Relaxed structures: PdTe2

In PdTe2 at 3 GPa, every Te atom was replaced by S or Se. Each began in the structure of PdTe2, and the atoms and the lattice relaxed at 3 GPa within its symmetry.

PdTe2 (P-3m1), at 3 GPa, relaxed in PBEsol (GPAW):
{"group": "P-3m1", "cell": {"a": 3.991, "c": 4.964}, "sites": [["Pd", "1a", 0, 0, 0], ["Te", "2d", "1/3", "2/3", 0.2737]]}

PdS2 (P-3m1), at 3 GPa, relaxed in PBEsol (GPAW):
{"group": "P-3m1", "cell": {"a": 3.543, "c": 4.369}, "sites": [["Pd", "1a", 0, 0, 0], ["S", "2d", "1/3", "2/3", 0.2789]]}

PdSe2 (P-3m1), at 3 GPa, relaxed in PBEsol (GPAW):
{"group": "P-3m1", "cell": {"a": 3.725, "c": 4.632}, "sites": [["Pd", "1a", 0, 0, 0], ["Se", "2d", "1/3", "2/3", 0.2766]]}
